Relaxed structures: GdCdAsO

Biaxial strain was applied to GdCdAsO in the (001) plane. Positive strain is tensile. The atoms and the rest of the lattice relaxed, so that the only stress is the imposed one.

GdCdAsO (P4/nmm), -0.8% biaxial strain in the (001) plane, spin-polarized, relaxed in PBEsol (VASP):
{"group": "P4/nmm", "origin": 2, "cell": {"a": 4.047, "c": 9.044}, "sites": [["As", "2c", 0.25, 0.25, 0.2048], ["Cd", "2a", 0.25, 0.75, 0], ["Gd", "2c", 0.25, 0.25, 0.619], ["O", "2b", 0.25, 0.75, 0.5]]}

GdCdAsO (P4/nmm), -0.8% biaxial strain in the (001) plane, spin-polarized, relaxed in r2SCAN (VASP):
{"group": "P4/nmm", "origin": 2, "cell": {"a": 4.079, "c": 9.208}, "sites": [["As", "2c", 0.25, 0.25, 0.2008], ["Cd", "2a", 0.25, 0.75, 0], ["Gd", "2c", 0.25, 0.25, 0.6172], ["O", "2b", 0.25, 0.75, 0.5]]}

GdCdAsO (P4/nmm), -1.6% biaxial strain in the (001) plane, spin-polarized, relaxed in PBEsol (VASP):
{"group": "P4/nmm", "origin": 2, "cell": {"a": 4.015, "c": 9.106}, "sites": [["As", "2c", 0.25, 0.25, 0.2048], ["Cd", "2a", 0.25, 0.75, 0], ["Gd", "2c", 0.25, 0.25, 0.6201], ["O", "2b", 0.25, 0.75, 0.5]]}

GdCdAsO (P4/nmm), -1.6% biaxial strain in the (001) plane, spin-polarized, relaxed in r2SCAN (VASP):
{"group": "P4/nmm", "origin": 2, "cell": {"a": 4.046, "c": 9.268}, "sites": [["As", "2c", 0.25, 0.25, 0.2009], ["Cd", "2a", 0.25, 0.75, 0], ["Gd", "2c", 0.25, 0.25, 0.6183], ["O", "2b", 0.25, 0.75, 0.5]]}

GdCdAsO (P4/nmm), -2.4% biaxial strain in the (001) plane, spin-polarized, relaxed in PBEsol (VASP):
{"group": "P4/nmm", "origin": 2, "cell": {"a": 3.982, "c": 9.168}, "sites": [["As", "2c", 0.25, 0.25, 0.2048], ["Cd", "2a", 0.25, 0.75, 0], ["Gd", "2c", 0.25, 0.25, 0.6211], ["O", "2b", 0.25, 0.75, 0.5]]}

GdCdAsO (P4/nmm), -2.4% biaxial strain in the (001) plane, spin-polarized, relaxed in r2SCAN (VASP):
{"group": "P4/nmm", "origin": 2, "cell": {"a": 4.013, "c": 9.324}, "sites": [["As", "2c", 0.25, 0.25, 0.201], ["Cd", "2a", 0.25, 0.75, 0], ["Gd", "2c", 0.25, 0.25, 0.6193], ["O", "2b", 0.25, 0.75, 0.5]]}

GdCdAsO (P4/nmm), -2.4% biaxial strain in the (001) plane, other dimensions held, spin-polarized, relaxed in PBEsol (VASP):
{"group": "P4/nmm", "origin": 2, "cell": {"a": 3.982, "c": 8.976}, "sites": [["As", "2c", 0.25, 0.25, 0.2072], ["Cd", "2a", 0.25, 0.75, 0], ["Gd", "2c", 0.25, 0.25, 0.6226], ["O", "2b", 0.25, 0.75, 0.5]]}

GdCdAsO (P4/nmm), -2.4% biaxial strain in the (001) plane, other dimensions held, spin-polarized, relaxed in r2SCAN (VASP):
{"group": "P4/nmm", "origin": 2, "cell": {"a": 4.013, "c": 9.147}, "sites": [["As", "2c", 0.25, 0.25, 0.203], ["Cd", "2a", 0.25, 0.75, 0], ["Gd", "2c", 0.25, 0.25, 0.6206], ["O", "2b", 0.25, 0.75, 0.5]]}
